Monoclinic Pb2GeTe2Se from first principles

This crystal was modelled from Sn2GeTe3 (Immm) by replacing Sn by Pb, then replacing 33.3% of the Te by Se in an ordered pattern.

How was it computed?
PBEsol: plane-wave DFT (Quantum ESPRESSO), gave the structure
HSE06: hybrid DFT (VASP), at the PBEsol geometry
PET-OMAD-S: machine-learned potential, relaxed for itself

Computing times, on virtual CPUs of a shared AMD EPYC server
Method | k-points | One run
PBEsol (Quantum ESPRESSO) | 4×3×4 | 3.8 min on 8 CPUs
r2SCAN (VASP) | 4×3×4 | not given
r2SCAN0 (VASP) | 2×2×2 | not given
HSE06 (VASP) | 2×2×2 | not given
PET-OMAD-S | n/a | under 1 s on 1 CPU
One run is the wall time to compute the 12-atom cell from scratch, at fixed geometry with those k-points, plus any analysis of its bands, orbitals and charges, which differs between methods.

A machine-learned potential finds that this structure, once disturbed, distorts and gains at least 19 meV per atom. Spin-orbit coupling is left out of the properties listed below, though the crystal holds Pb and Te.

Where are the atoms?
The crystal is monoclinic (C2/c). Its primitive cell in POSCAR format:
Pb2GeTe2Se
1.0
4.2966 6.1177 0
-4.3287 6.1403 0
-2.1483 -3.0589 6.5897
Ge Pb Te Se
2 4 4 2
Direct
0 0 0
0.5 0.5 0
0.8419 0.4994 0.6492
0.3073 0.0006 0.6492
0.6927 0.9994 0.3508
0.1581 0.5006 0.3508
0.2575 0.25 0.0151
0.7425 0.75 0.9849
0.4029 0.75 0.3058
0.5971 0.25 0.6942
0.8929 0.25 0.2859
0.1071 0.75 0.7141

What does the calculation predict?
Property | PBEsol | HSE06 | PET-OMAD-S
Band gap (eV) | 0.28 | 0.74 | n/a
Formation energy (eV/atom) | −0.294 | n/a | −0.301
Volume per atom (Å³) | 29.03 | n/a | 29.13
Bulk modulus (GPa) | n/a | n/a | 45

The PBEsol gap is so narrow that the bands may be crossed or inverted. r2SCAN0 typically makes a semiconductor's gap 0.7 eV too wide. The hybrid r2SCAN0 in the program VASP disagrees on the band gap, giving 1.51 eV.

What is known of its stability?
At 0 K, PET-OMAD-S finds it unstable, with imaginary vibration at the zone centre (down to 60i cm⁻¹).